Relaxed structures: HfZr2Pd4As4

One point defect at a time was put into HfZr2Pd4As4: As vacancy (site 2 of 4); Zr vacancy (5-fold site); Pd-on-Zr antisite (5-fold site). The perfect cell has 33 atoms. Its lattice was held, and the atoms relaxed.

HfZr2Pd4As4 (P1), relaxed in r2SCAN:
33
Lattice="6.6322 -3.9138 -0.0015 -0.045 3.9138 7.6937 -6.6322 -7.8275 0.0015" pbc="T T T"
Hf 0.005 -7.826 0.008
Hf 0.005 -3.912 0.008
Hf 0.005 0.002 0.008
As -5.06 -5.872 1.427
As 1.572 -5.872 1.426
As 1.572 -1.958 1.426
Pd -1.11 -9.784 1.898
Pd -1.11 -5.871 1.898
Pd -1.11 -1.957 1.898
Pd 0.663 -7.829 2.836
Pd 0.663 -3.915 2.836
Pd 0.663 -0.001 2.836
As -1.995 -7.828 3.302
As -1.995 -3.914 3.302
As 4.638 -3.914 3.301
Zr -3.815 -5.87 3.768
Zr 2.817 -5.87 3.766
Zr 2.817 -1.956 3.766
Zr -0.537 -5.871 4.799
Zr -0.537 -1.957 4.799
Zr 6.096 -1.957 4.797
As -5.258 -3.914 5.269
As 1.375 -3.914 5.267
As 1.375 0 5.267
Pd -2.606 -3.914 5.789
Pd 4.026 -3.914 5.788
Pd 4.026 0 5.788
Pd -4.574 -1.957 6.718
Pd 2.058 -1.957 6.717
Pd 2.058 1.957 6.717
As -1.909 -5.871 7.21
As -1.909 -1.957 7.21
As 4.723 -1.957 7.209

HfZr2Pd4As4 (P1), relaxed in PBEsol:
33
Lattice="6.5357 -3.8907 0.0073 -0.0341 3.8907 7.6415 -6.5357 -7.7814 -0.0073" pbc="T T T"
As -4.965 -5.837 1.411
As 1.57 -5.837 1.419
As 1.57 -1.946 1.419
Pd -1.098 -9.727 1.886
Pd -1.098 -5.836 1.886
Pd -1.098 -1.945 1.886
Pd 0.665 -7.782 2.804
Pd 0.665 -3.891 2.804
Pd 0.665 -0.001 2.804
As -1.945 -7.781 3.271
As -1.945 -3.891 3.271
As 4.591 -3.891 3.279
Zr -3.744 -5.835 3.749
Zr 2.791 -5.835 3.757
Zr 2.791 -1.945 3.757
Zr -0.515 -5.836 4.775
Zr -0.515 -1.946 4.775
Zr 6.02 -1.946 4.782
As -5.163 -3.891 5.215
As 1.373 -3.891 5.223
As 1.373 0 5.223
Pd -2.566 -3.891 5.754
Pd 3.97 -3.891 5.762
Pd 3.97 0 5.762
Pd -4.503 -1.945 6.664
Pd 2.033 -1.945 6.671
Pd 2.033 1.946 6.671
As -1.914 -5.836 7.175
As -1.914 -1.946 7.175
As 4.622 -1.946 7.182
Hf -0.043 -3.889 7.634
Hf -0.043 0.001 7.634
Hf 6.493 0.001 7.642

A neutral As vacancy (site 2 of 4) in HfZr2Pd4As4 (P1), 33-atom cell, relaxed in r2SCAN:
32
Lattice="6.6322 -3.9138 -0.0015 -0.045 3.9138 7.6937 -6.6322 -7.8275 0.0015" pbc="T T T"
Hf 0.012 -7.816 0.034
Hf 0.046 -0.024 0.041
Hf -0.039 -3.901 0.084
As -5.088 -5.886 1.396
As 1.549 -5.862 1.377
As 1.529 -1.96 1.355
Pd -1.084 -9.799 1.898
Pd -1.096 -5.872 1.935
Pd -1.141 -1.935 1.928
Pd 0.709 -7.837 2.906
Pd 0.684 -3.898 2.904
Pd 0.684 -0.013 3.008
As -1.935 -7.839 3.288
As -2 -3.935 3.34
As 4.575 -3.874 3.268
Zr 2.834 -5.867 3.726
Zr 2.772 -1.826 3.747
Zr -3.836 -6 3.768
Zr -0.477 -5.857 4.832
Zr -0.513 -1.894 4.817
Zr -0.483 1.877 4.821
As -5.206 -4.014 5.349
As 1.415 -3.8 5.348
Pd 4.147 -0.004 5.724
Pd -2.582 -3.931 5.791
Pd -2.509 0.007 5.762
Pd 1.864 -1.496 6.523
Pd 1.86 1.482 6.506
Pd 2.082 -5.85 6.653
As -1.893 -5.895 7.206
As -1.946 -1.971 7.243
As 4.68 -1.923 7.219

A neutral As vacancy (site 2 of 4) in HfZr2Pd4As4 (P1), 33-atom cell, relaxed in PBEsol:
32
Lattice="6.5357 -3.8907 0.0073 -0.0341 3.8907 7.6415 -6.5357 -7.7814 -0.0073" pbc="T T T"
Hf -0.003 -7.772 0.012
Hf -0.031 -3.873 0.039
Hf 0.026 -0.026 0.02
As -4.992 -5.861 1.398
As 1.552 -5.824 1.377
As 1.537 -1.939 1.364
Pd -1.088 -9.741 1.872
Pd -1.082 -5.831 1.912
Pd -1.139 -1.933 1.899
Pd 0.708 -7.797 2.846
Pd 0.688 -3.867 2.844
Pd 0.666 -0.013 2.936
As -1.879 -7.793 3.254
As -1.947 -3.91 3.317
As 4.55 -3.859 3.27
Zr 2.796 -5.828 3.737
Zr 2.759 -1.833 3.747
Zr -3.757 -5.959 3.763
Zr -0.458 -5.819 4.796
Zr -0.501 -1.902 4.782
Zr -0.468 1.88 4.789
As -5.118 -3.984 5.279
As 1.415 -3.784 5.288
Pd 4.031 -3.879 5.747
Pd 4.08 -0.008 5.689
Pd -2.555 -3.905 5.763
Pd 1.887 -1.541 6.529
Pd 1.895 1.54 6.521
Pd 2.039 -5.821 6.636
As -1.92 -5.867 7.161
As -1.942 -1.952 7.198
As 4.57 -1.911 7.184

A neutral Zr vacancy (5-fold site) in HfZr2Pd4As4 (P1), 33-atom cell, relaxed in r2SCAN:
32
Lattice="6.6322 -3.9138 -0.0015 -0.045 3.9138 7.6937 -6.6322 -7.8275 0.0015" pbc="T T T"
Hf -0.031 -7.817 0.019
Hf 0.034 -3.919 0
As 1.568 -5.881 1.416
As 1.552 -1.957 1.406
As -5.233 -5.86 1.485
Pd -1.14 -9.777 1.88
Pd -1.118 -5.846 1.925
Pd -1.105 -1.978 1.921
Pd 0.664 -7.803 2.844
Pd 0.702 -3.929 2.837
Pd 0.703 -0.013 2.85
As -2.028 -7.796 3.269
As -2.042 -3.939 3.313
As 4.668 -3.917 3.277
Zr 2.85 -1.957 3.745
Zr 2.843 -5.883 3.757
Zr -0.591 -5.862 4.798
Zr -0.503 -1.966 4.821
Zr 6.182 -1.955 4.788
As -5.257 -3.891 5.277
As 1.37 -3.932 5.279
As 1.405 -0.003 5.274
Pd 4.067 -0.063 5.731
Pd 4.068 -3.916 5.757
Pd -2.603 -3.85 5.789
Pd 2.093 -1.973 6.708
Pd 2.057 1.959 6.689
Pd -4.594 -1.941 6.783
As -1.967 -5.882 7.185
As 4.739 -1.97 7.216
As -1.925 -1.934 7.244
Hf -6.665 -3.918 7.687

A neutral Zr vacancy (5-fold site) in HfZr2Pd4As4 (P1), 33-atom cell, relaxed in PBEsol:
32
Lattice="6.5357 -3.8907 0.0073 -0.0341 3.8907 7.6415 -6.5357 -7.7814 -0.0073" pbc="T T T"
Hf -0.032 -7.776 0.007
As 1.565 -5.841 1.413
As 1.546 -1.952 1.401
As -5.116 -5.824 1.478
Pd -1.119 -9.711 1.883
Pd -1.097 -5.817 1.908
Pd -1.097 -1.973 1.907
Pd 0.665 -7.754 2.82
Pd 0.685 -3.905 2.811
Pd 0.706 -0.013 2.817
As -2.02 -7.734 3.235
As -2.02 -3.934 3.272
As 4.624 -3.896 3.255
Zr 2.821 -1.963 3.74
Zr 2.818 -5.829 3.754
Zr -0.555 -5.832 4.774
Zr -0.481 -1.95 4.789
Zr 6.089 -1.942 4.773
As -5.147 -3.88 5.215
As 1.369 -3.908 5.235
As 1.412 0.008 5.218
Pd 4.013 -3.89 5.742
Pd -2.56 -3.841 5.743
Pd 4.009 -0.05 5.707
Pd 2.038 1.948 6.644
Pd 2.059 -1.954 6.663
Pd -4.518 -1.938 6.72
As -1.958 -5.846 7.158
As 4.636 -1.951 7.191
As -1.926 -1.931 7.203
Hf -0.028 -7.781 7.622
Hf -0.012 -0.005 7.625

A neutral Pd-on-Zr antisite (5-fold site) in HfZr2Pd4As4 (P1), 33-atom cell, relaxed in r2SCAN:
33
Lattice="6.6322 -3.9138 -0.0015 -0.045 3.9138 7.6937 -6.6322 -7.8275 0.0015" pbc="T T T"
Hf -0.014 -7.815 0.022
Hf 0.03 -3.915 0.008
Hf 0.009 -0.015 0.012
As 1.575 -5.885 1.423
As 1.554 -1.957 1.403
As -5.181 -5.858 1.481
Pd -1.112 -9.78 1.9
Pd -1.121 -5.851 1.914
Pd -1.122 -1.967 1.919
Pd 0.686 -3.926 2.833
Pd 0.647 -7.802 2.876
Pd 0.699 -0.007 2.885
As -2.027 -7.798 3.269
As -2.03 -3.934 3.314
As 4.662 -3.916 3.288
Pd -3.798 -5.838 3.541
Zr 2.841 -1.966 3.745
Zr 2.827 -5.871 3.764
Zr -0.613 -5.854 4.812
Zr -0.511 -1.973 4.822
Zr 6.185 -1.958 4.796
As -5.281 -3.866 5.316
As 1.367 -3.936 5.277
As 1.381 -0.031 5.308
Pd 4.05 -0.054 5.729
Pd -2.631 -3.872 5.787
Pd 4.061 -3.916 5.766
Pd 2.099 -1.983 6.715
Pd 2.083 1.944 6.673
Pd -4.574 -1.933 6.796
As -1.941 -5.884 7.217
As 4.744 -1.967 7.212
As -1.91 -1.944 7.231

A neutral Pd-on-Zr antisite (5-fold site) in HfZr2Pd4As4 (P1), 33-atom cell, relaxed in PBEsol:
33
Lattice="6.5357 -3.8907 0.0073 -0.0341 3.8907 7.6415 -6.5357 -7.7814 -0.0073" pbc="T T T"
Hf -0.019 -7.77 0.007
As 1.576 -5.847 1.416
As 1.551 -1.952 1.395
As -5.077 -5.82 1.479
Pd -1.095 -9.723 1.892
Pd -1.112 -5.822 1.9
Pd -1.108 -1.961 1.893
Pd 0.644 -7.749 2.843
Pd 0.671 -3.906 2.799
Pd 0.707 -0.009 2.843
As -2.016 -7.746 3.233
As -2 -3.918 3.278
As 4.628 -3.899 3.268
Pd -3.778 -5.788 3.62
Zr 2.818 -1.983 3.738
Zr 2.806 -5.813 3.758
Zr -0.585 -5.817 4.782
Zr -0.488 -1.962 4.783
Zr 6.102 -1.947 4.77
As 1.366 -3.915 5.23
As 1.395 -0.024 5.246
As -5.173 -3.847 5.252
Pd -2.595 -3.859 5.749
Pd 3.994 -0.041 5.7
Pd 4.015 -3.89 5.751
Pd 2.064 1.931 6.631
Pd 2.069 -1.968 6.666
Pd -4.498 -1.925 6.738
As -1.933 -5.849 7.184
As -1.91 -1.938 7.187
As 4.646 -1.948 7.178
Hf -0.01 -0.003 7.629
Hf -0.028 3.877 7.635
